Relaxed structures: BaNb7O9

The amount of C in BaNb7O9 was varied, by putting it in place of one O atom (site 3 of 4) in cells of 34 and 17 atoms. In each cell the atoms and the lattice relaxed.

BaNb7O9 (P4/mmm), relaxed in HISS:
{"group": "P4/mmm", "cell": {"a": 4.17, "c": 12.375}, "sites": [["Ba", "1a", 0, 0, 0], ["Nb", "1d", 0.5, 0.5, 0.5], ["Nb", "2h", 0.5, 0.5, 0.1691], ["Nb", "4i", 0, 0.5, 0.3287], ["O", "1c", 0.5, 0.5, 0], ["O", "2e", 0, 0.5, 0.5], ["O", "2g", 0, 0, 0.3344], ["O", "4i", 0, 0.5, 0.1611]]}

C substituting for O (site 3 of 4) in BaNb7O9 (P4/mmm), 5.56% C, relaxed in r2SCAN:
{"group": "I4mm", "cell": {"a": 5.95, "c": 24.926}, "sites": [["Ba", "2a", 0, 0, 0.0012], ["Ba", "2a", 0, 0, 0.501], ["C", "2a", 0, 0, 0.1679], ["Nb", "4b", 0, 0.5, 0.0836], ["Nb", "4b", 0, 0.5, 0.2508], ["Nb", "4b", 0, 0.5, 0.4162], ["Nb", "8c", 0.2465, 0.2465, 0.1637], ["Nb", "8c", 0.2498, 0.2498, 0.3354], ["O", "2a", 0, 0, 0.3335], ["O", "2a", 0, 0, 0.6681], ["O", "2a", 0, 0, 0.8344], ["O", "4b", 0, 0.5, 0.4992], ["O", "8c", 0.2458, 0.2458, 0.7511], ["O", "8c", 0.246, 0.246, 0.579], ["O", "8c", 0.2497, 0.2497, 0.9194]]}

C substituting for O (site 3 of 4) in BaNb7O9 (P4/mmm), 5.56% C, relaxed in PBEsol:
{"group": "I4mm", "cell": {"a": 5.914, "c": 24.749}, "sites": [["Ba", "2a", 0, 0, 0.0012], ["Ba", "2a", 0, 0, 0.5009], ["C", "2a", 0, 0, 0.1681], ["Nb", "4b", 0, 0.5, 0.0832], ["Nb", "4b", 0, 0.5, 0.2506], ["Nb", "4b", 0, 0.5, 0.4166], ["Nb", "8c", 0.2469, 0.2469, 0.1638], ["Nb", "8c", 0.2498, 0.2498, 0.3353], ["O", "2a", 0, 0, 0.3335], ["O", "2a", 0, 0, 0.6683], ["O", "2a", 0, 0, 0.8344], ["O", "4b", 0, 0.5, 0.4993], ["O", "8c", 0.2461, 0.2461, 0.751], ["O", "8c", 0.2462, 0.2462, 0.5789], ["O", "8c", 0.2497, 0.2497, 0.9196]]}

C substituting for O (site 3 of 4) in BaNb7O9 (P4/mmm), 5.56% C, relaxed in HISS:
{"group": "I4mm", "cell": {"a": 5.908, "c": 24.758}, "sites": [["Ba", "2a", 0, 0, 0.0017], ["Ba", "2a", 0, 0, 0.5015], ["C", "2a", 0, 0, 0.168], ["Nb", "4b", 0, 0.5, 0.0839], ["Nb", "4b", 0, 0.5, 0.2506], ["Nb", "4b", 0, 0.5, 0.416], ["Nb", "8c", 0.2465, 0.2465, 0.1637], ["Nb", "8c", 0.2498, 0.2498, 0.3353], ["O", "2a", 0, 0, 0.3333], ["O", "2a", 0, 0, 0.6679], ["O", "2a", 0, 0, 0.8344], ["O", "4b", 0, 0.5, 0.499], ["O", "8c", 0.2452, 0.2452, 0.751], ["O", "8c", 0.2457, 0.2457, 0.5792], ["O", "8c", 0.2497, 0.2497, 0.9193]]}

C substituting for O (site 3 of 4) in BaNb7O9 (P4/mmm), 5.56% C, relaxed in HSE06:
{"group": "I4mm", "cell": {"a": 5.92, "c": 24.834}, "sites": [["Ba", "2a", 0, 0, 0.0017], ["Ba", "2a", 0, 0, 0.5015], ["C", "2a", 0, 0, 0.1682], ["Nb", "4b", 0, 0.5, 0.084], ["Nb", "4b", 0, 0.5, 0.2506], ["Nb", "4b", 0, 0.5, 0.4159], ["Nb", "8c", 0.2466, 0.2466, 0.1638], ["Nb", "8c", 0.2498, 0.2498, 0.3352], ["O", "2a", 0, 0, 0.3333], ["O", "2a", 0, 0, 0.6682], ["O", "2a", 0, 0, 0.8343], ["O", "4b", 0, 0.5, 0.499], ["O", "8c", 0.2455, 0.2455, 0.7511], ["O", "8c", 0.2459, 0.2459, 0.5793], ["O", "8c", 0.2497, 0.2497, 0.9191]]}

C substituting for O (site 3 of 4) in BaNb7O9 (P4/mmm), 11.1% C, relaxed in r2SCAN:
17
Lattice="4.2059 0 0 0 4.2059 0 0 0 12.5298" pbc="T T T"
Ba 0 0 0.044
O 2.103 0 1.952
O 0 2.103 1.952
Nb 2.103 2.103 2.062
Nb 2.103 0 4.119
Nb 0 2.103 4.119
C 0 0 4.156
O 2.103 0 6.329
O 0 2.103 6.329
Nb 2.103 2.103 6.265
O 0 0 8.383
Nb 2.103 0 8.414
Nb 0 2.103 8.414
Nb 2.103 2.103 10.433
O 2.103 0 10.515
O 0 2.103 10.515
O 2.103 2.103 12.501

C substituting for O (site 3 of 4) in BaNb7O9 (P4/mmm), 11.1% C, relaxed in PBEsol:
17
Lattice="4.1818 0 0 0 4.1818 0 0 0 12.439" pbc="T T T"
Ba 0 0 0.041
O 2.091 0 1.939
O 0 2.091 1.939
Nb 2.091 2.091 2.037
C 0 0 4.117
Nb 2.091 0 4.094
Nb 0 2.091 4.094
Nb 2.091 2.091 6.224
O 2.091 0 6.277
O 0 2.091 6.277
O 0 0 8.322
Nb 2.091 0 8.351
Nb 0 2.091 8.351
O 2.091 0 10.443
O 0 2.091 10.443
Nb 2.091 2.091 10.367
O 2.091 2.091 12.416

C substituting for O (site 3 of 4) in BaNb7O9 (P4/mmm), 11.1% C, relaxed in HISS:
17
Lattice="4.1749 0 0 0 4.1749 0 0 0 12.4548" pbc="T T T"
Ba 0 0 0.048
O 2.087 0 1.94
O 0 2.087 1.94
Nb 2.087 2.087 2.045
C 0 0 4.118
Nb 2.087 0 4.103
Nb 0 2.087 4.103
Nb 2.087 2.087 6.22
O 2.087 0 6.295
O 0 2.087 6.295
O 0 0 8.334
Nb 2.087 0 8.366
Nb 0 2.087 8.366
O 2.087 0 10.45
O 0 2.087 10.45
Nb 2.087 2.087 10.366
O 2.087 2.087 12.426

C substituting for O (site 3 of 4) in BaNb7O9 (P4/mmm), 11.1% C, relaxed in HSE06:
17
Lattice="4.185 0 0 0 4.185 0 0 0 12.4758" pbc="T T T"
Ba 0 0 0.058
O 2.093 0 1.949
O 0 2.093 1.949
Nb 2.093 2.093 2.059
C 0 0 4.137
Nb 2.093 0 4.105
Nb 0 2.093 4.105
Nb 2.093 2.093 6.229
O 2.093 0 6.302
O 0 2.093 6.302
O 0 0 8.344
Nb 2.093 0 8.376
Nb 0 2.093 8.376
Nb 2.093 2.093 10.384
O 2.093 0 10.463
O 0 2.093 10.463
O 2.093 2.093 12.446
